Relaxed structures: Ge7Si3

In Ge7Si3, one Si atom in 9 (site 3 of 3) was replaced by B or In. All runs used one cell of 30 atoms, in which the atoms and the lattice relaxed.

B substituting for Si (site 3 of 3) in Ge7Si3 (Cm), 1 in 9, relaxed in PBEsol (GPAW):
30
Lattice="-5.8955 3.4038 -0.0005 0.0032 6.8131 -0.0003 1.9641 -1.134 -15.9716" pbc="T T T"
Si -3.917 2.261 -15.908
Si -0.014 2.261 -15.908
Si -1.962 5.695 -15.909
Ge -3.737 2.158 -13.484
Ge -0.193 2.159 -13.485
Ge -1.963 5.901 -13.486
B -1.964 1.134 -12.851
Si -3.928 4.541 -12.882
Si 0.002 4.54 -12.882
Ge -1.966 1.135 -10.736
Ge -3.932 4.543 -10.489
Ge -0.001 4.543 -10.489
Ge -0.043 0.025 -9.698
Ge -1.966 3.354 -9.699
Ge -3.885 6.838 -9.699
Ge -0.012 0.007 -7.249
Ge -1.969 3.389 -7.249
Ge -3.916 6.824 -7.25
Ge -3.939 2.274 -6.375
Ge 0.01 2.276 -6.394
Ge -1.963 5.666 -6.394
Ge -3.936 2.272 -3.919
Ge 0.004 2.274 -3.944
Ge -1.965 5.673 -3.945
Ge -1.957 1.13 -3.087
Ge -3.93 4.55 -3.074
Ge -0.006 4.538 -3.074
Si -1.958 1.13 -0.674
Si -3.93 4.55 -0.665
Si -0.007 4.538 -0.665

In substituting for Si (site 3 of 3) in Ge7Si3 (Cm), 1 in 9, relaxed in PBEsol (GPAW):
30
Lattice="-5.9912 3.459 -0.0001 0.003 6.9233 -0.0001 1.9967 -1.1528 -16.2031" pbc="T T T"
Ge -4.112 2.374 -13.834
Ge 0.116 2.377 -13.834
Ge -1.997 5.635 -13.834
In -1.996 1.152 -13.048
Si -3.993 4.612 -13.046
Si 0.003 4.616 -13.046
Ge -3.995 4.613 -10.615
Ge 0.002 4.617 -10.615
Ge -2.002 1.156 -10.472
Ge 0.009 -0.005 -9.738
Ge -1.995 3.475 -9.736
Ge -4.004 6.913 -9.737
Ge 0.01 -0.006 -7.277
Ge -1.994 3.482 -7.275
Ge -4.009 6.91 -7.275
Ge -3.984 2.3 -6.466
Ge -0.01 2.302 -6.445
Ge -1.995 5.781 -6.445
Ge -3.989 2.303 -4.014
Ge -0.004 2.305 -3.983
Ge -1.995 5.774 -3.983
Ge -2.006 1.158 -3.155
Ge -3.992 4.602 -3.171
Ge 0.013 4.62 -3.171
Si -3.992 4.601 -0.756
Si 0.014 4.621 -0.756
Si -2.006 1.158 -0.745
Si -0.018 0.01 -0.04
Si -1.972 3.474 -0.041
Si -3.991 6.894 -0.041
